Relaxed structures: Au5Ag2Zn5

In Au5Ag2Zn5, one Au atom in 15 (next to 4 Ag, 2 Au and 6 Zn) was replaced by Co, Pd or Cd. All runs used one cell of 36 atoms, in which the atoms and the lattice relaxed.

Au5Ag2Zn5 (C2/m), relaxed in r2SCAN:
{"group": "C2/m", "cell": {"a": 11.93, "b": 3.884, "c": 9.312, "beta": 116.42}, "sites": [["Ag", "4i", 0.0807, 0.5, 0.2495], ["Au", "2a", 0, 0, 0], ["Au", "4i", 0.1115, 0, 0.7732], ["Au", "4i", 0.1555, 0, 0.4963], ["Zn", "2d", 0, 0.5, 0.5], ["Zn", "4i", 0.1597, 0.5, 0.998], ["Zn", "4i", 0.2466, 0, 0.2648]]}

Au5Ag2Zn5 (C2/m), relaxed in PBEsol:
{"group": "C2/m", "cell": {"a": 11.919, "b": 3.848, "c": 9.186, "beta": 116.66}, "sites": [["Ag", "4i", 0.0821, 0.5, 0.2489], ["Au", "2a", 0, 0, 0], ["Au", "4i", 0.1062, 0, 0.7693], ["Au", "4i", 0.157, 0, 0.4972], ["Zn", "2d", 0, 0.5, 0.5], ["Zn", "4i", 0.1617, 0.5, 0.9989], ["Zn", "4i", 0.2467, 0, 0.2616]]}

Au5Ag2Zn5 (C2/m), relaxed in HSE06:
{"group": "C2/m", "cell": {"a": 11.983, "b": 3.925, "c": 9.308, "beta": 116.29}, "sites": [["Ag", "4i", 0.0814, 0.5, 0.2492], ["Au", "2a", 0, 0, 0], ["Au", "4i", 0.1072, 0, 0.7695], ["Au", "4i", 0.1571, 0, 0.497], ["Zn", "2d", 0, 0.5, 0.5], ["Zn", "4i", 0.1607, 0.5, 0.9976], ["Zn", "4i", 0.2472, 0, 0.2633]]}

Co substituting for Au (next to 4 Ag, 2 Au and 6 Zn) in Au5Ag2Zn5 (C2/m), 1 in 15, spin-polarized, relaxed in r2SCAN:
{"group": "C2/m", "cell": {"a": 12.083, "b": 11.434, "c": 9.283, "beta": 116.6}, "sites": [["Ag", "4i", 0.0791, 0.5, 0.2473], ["Ag", "8j", 0.0806, 0.1569, 0.2446], ["Au", "4g", 0, 0.3289, 0], ["Au", "4i", 0.1126, 0, 0.7787], ["Au", "4i", 0.161, 0, 0.5044], ["Au", "8j", 0.1078, 0.3276, 0.7725], ["Au", "8j", 0.1536, 0.3302, 0.4942], ["Co", "2a", 0, 0, 0], ["Zn", "2d", 0, 0.5, 0.5], ["Zn", "4h", 0, 0.1621, 0.5], ["Zn", "4i", 0.1577, 0.5, 0.9963], ["Zn", "4i", 0.2477, 0.5, 0.7352], ["Zn", "8j", 0.1605, 0.1597, 0.006], ["Zn", "8j", 0.2431, 0.3318, 0.262]]}

Co substituting for Au (next to 4 Ag, 2 Au and 6 Zn) in Au5Ag2Zn5 (C2/m), 1 in 15, spin-polarized, relaxed in PBEsol:
{"group": "C2/m", "cell": {"a": 11.627, "b": 11.627, "c": 9.146, "beta": 115.55}, "sites": [["Ag", "4i", 0.0808, 0.5, 0.2492], ["Ag", "8j", 0.0826, 0.1633, 0.245], ["Au", "4g", 0, 0.3335, 0], ["Au", "4i", 0.1031, 0, 0.7739], ["Au", "4i", 0.158, 0, 0.4982], ["Au", "8j", 0.1083, 0.3306, 0.7733], ["Au", "8j", 0.1552, 0.3322, 0.4959], ["Co", "2a", 0, 0, 0], ["Zn", "2d", 0, 0.5, 0.5], ["Zn", "4h", 0, 0.1653, 0.5], ["Zn", "4i", 0.1626, 0.5, 0.998], ["Zn", "4i", 0.2413, 0, 0.251], ["Zn", "8j", 0.1554, 0.1593, 0.0006], ["Zn", "8j", 0.247, 0.3346, 0.2628]]}

Co substituting for Au (next to 4 Ag, 2 Au and 6 Zn) in Au5Ag2Zn5 (C2/m), 1 in 15, spin-polarized, relaxed in HSE06:
{"group": "C2/m", "cell": {"a": 12.065, "b": 11.632, "c": 9.286, "beta": 116.29}, "sites": [["Ag", "4i", 0.0805, 0.5, 0.247], ["Ag", "8j", 0.0815, 0.1591, 0.244], ["Au", "4g", 0, 0.3294, 0], ["Au", "4i", 0.1089, 0, 0.7742], ["Au", "4i", 0.1609, 0, 0.5008], ["Au", "8j", 0.1041, 0.3297, 0.768], ["Au", "8j", 0.155, 0.3305, 0.4942], ["Co", "2a", 0, 0, 0], ["Zn", "2d", 0, 0.5, 0.5], ["Zn", "4h", 0, 0.1624, 0.5], ["Zn", "4i", 0.159, 0.5, 0.9959], ["Zn", "4i", 0.2471, 0.5, 0.7342], ["Zn", "8j", 0.1622, 0.1622, 0.0018], ["Zn", "8j", 0.2453, 0.3322, 0.2623]]}

Pd substituting for Au (next to 4 Ag, 2 Au and 6 Zn) in Au5Ag2Zn5 (C2/m), 1 in 15, relaxed in r2SCAN:
{"group": "C2/m", "cell": {"a": 11.877, "b": 11.611, "c": 9.31, "beta": 116.07}, "sites": [["Ag", "4i", 0.0797, 0.5, 0.2491], ["Ag", "8j", 0.0803, 0.1661, 0.2484], ["Au", "4g", 0, 0.3328, 0], ["Au", "4i", 0.11, 0, 0.774], ["Au", "4i", 0.1551, 0, 0.4957], ["Au", "8j", 0.1129, 0.3323, 0.775], ["Au", "8j", 0.1556, 0.3337, 0.4967], ["Pd", "2a", 0, 0, 0], ["Zn", "2d", 0, 0.5, 0.5], ["Zn", "4h", 0, 0.1672, 0.5], ["Zn", "4i", 0.1608, 0.5, 0.9985], ["Zn", "4i", 0.2421, 0, 0.2581], ["Zn", "8j", 0.1568, 0.1631, 0.9994], ["Zn", "8j", 0.2468, 0.334, 0.266]]}

Pd substituting for Au (next to 4 Ag, 2 Au and 6 Zn) in Au5Ag2Zn5 (C2/m), 1 in 15, relaxed in PBEsol:
{"group": "C2/m", "cell": {"a": 11.73, "b": 11.613, "c": 9.179, "beta": 115.98}, "sites": [["Ag", "4i", 0.0817, 0.5, 0.2481], ["Ag", "8j", 0.0821, 0.1661, 0.2475], ["Au", "4g", 0, 0.3329, 0], ["Au", "4i", 0.1055, 0, 0.7702], ["Au", "4i", 0.1563, 0, 0.4954], ["Au", "8j", 0.1081, 0.3328, 0.7713], ["Au", "8j", 0.1561, 0.3334, 0.496], ["Pd", "2a", 0, 0, 0], ["Zn", "2d", 0, 0.5, 0.5], ["Zn", "4h", 0, 0.1667, 0.5], ["Zn", "4i", 0.1623, 0.5, 0.9982], ["Zn", "4i", 0.243, 0, 0.2568], ["Zn", "8j", 0.1585, 0.1634, 0.9985], ["Zn", "8j", 0.2472, 0.3338, 0.2632]]}

Pd substituting for Au (next to 4 Ag, 2 Au and 6 Zn) in Au5Ag2Zn5 (C2/m), 1 in 15, relaxed in HSE06:
{"group": "C2/m", "cell": {"a": 11.911, "b": 11.737, "c": 9.316, "beta": 115.9}, "sites": [["Ag", "4i", 0.0809, 0.5, 0.2488], ["Ag", "8j", 0.0809, 0.1662, 0.2483], ["Au", "4g", 0, 0.3326, 0], ["Au", "4i", 0.1061, 0, 0.7699], ["Au", "4i", 0.1567, 0, 0.4958], ["Au", "8j", 0.1085, 0.3331, 0.7714], ["Au", "8j", 0.1569, 0.3335, 0.4971], ["Pd", "2a", 0, 0, 0], ["Zn", "2d", 0, 0.5, 0.5], ["Zn", "4h", 0, 0.1669, 0.5], ["Zn", "4i", 0.1616, 0.5, 0.9982], ["Zn", "4i", 0.243, 0, 0.2583], ["Zn", "8j", 0.1576, 0.163, 0.9983], ["Zn", "8j", 0.2475, 0.3336, 0.2644]]}

Cd substituting for Au (next to 4 Ag, 2 Au and 6 Zn) in Au5Ag2Zn5 (C2/m), 1 in 15, relaxed in r2SCAN:
{"group": "C2/m", "cell": {"a": 12.246, "b": 11.497, "c": 9.291, "beta": 117.15}, "sites": [["Ag", "4i", 0.0822, 0.5, 0.2473], ["Ag", "8j", 0.0827, 0.1636, 0.2494], ["Au", "4g", 0, 0.3305, 0], ["Au", "4i", 0.1122, 0, 0.7784], ["Au", "4i", 0.157, 0, 0.5017], ["Au", "8j", 0.1058, 0.3334, 0.7675], ["Au", "8j", 0.1555, 0.3323, 0.4954], ["Cd", "2a", 0, 0, 0], ["Zn", "2d", 0, 0.5, 0.5], ["Zn", "4h", 0, 0.1646, 0.5], ["Zn", "4i", 0.1581, 0.5, 0.9976], ["Zn", "4i", 0.2467, 0.5, 0.7284], ["Zn", "8j", 0.1662, 0.171, 0.0009], ["Zn", "8j", 0.2463, 0.3324, 0.2632]]}

Cd substituting for Au (next to 4 Ag, 2 Au and 6 Zn) in Au5Ag2Zn5 (C2/m), 1 in 15, relaxed in PBEsol:
{"group": "C2/m", "cell": {"a": 12.117, "b": 11.443, "c": 9.177, "beta": 116.92}, "sites": [["Ag", "4i", 0.0833, 0.5, 0.2472], ["Ag", "8j", 0.0839, 0.1643, 0.2486], ["Au", "4g", 0, 0.3311, 0], ["Au", "4i", 0.1076, 0, 0.7732], ["Au", "4i", 0.1577, 0, 0.5], ["Au", "8j", 0.1021, 0.3328, 0.7653], ["Au", "8j", 0.1566, 0.3326, 0.4962], ["Cd", "2a", 0, 0, 0], ["Zn", "2d", 0, 0.5, 0.5], ["Zn", "4h", 0, 0.1649, 0.5], ["Zn", "4i", 0.1602, 0.5, 0.9982], ["Zn", "4i", 0.2469, 0.5, 0.7324], ["Zn", "8j", 0.1671, 0.1699, 0.0012], ["Zn", "8j", 0.2464, 0.3327, 0.2612]]}

Cd substituting for Au (next to 4 Ag, 2 Au and 6 Zn) in Au5Ag2Zn5 (C2/m), 1 in 15, relaxed in HSE06:
{"group": "C2/m", "cell": {"a": 12.324, "b": 11.593, "c": 9.287, "beta": 116.85}, "sites": [["Ag", "4i", 0.0819, 0.5, 0.2475], ["Ag", "8j", 0.0829, 0.1644, 0.2492], ["Au", "4g", 0, 0.3309, 0], ["Au", "4i", 0.1081, 0, 0.7729], ["Au", "4i", 0.1591, 0, 0.5008], ["Au", "8j", 0.1028, 0.3329, 0.7651], ["Au", "8j", 0.1568, 0.3323, 0.4964], ["Cd", "2a", 0, 0, 0], ["Zn", "2d", 0, 0.5, 0.5], ["Zn", "4h", 0, 0.164, 0.5], ["Zn", "4i", 0.1596, 0.5, 0.9979], ["Zn", "4i", 0.2463, 0.5, 0.7305], ["Zn", "8j", 0.1667, 0.1704, 0.0003], ["Zn", "8j", 0.2466, 0.3327, 0.2628]]}
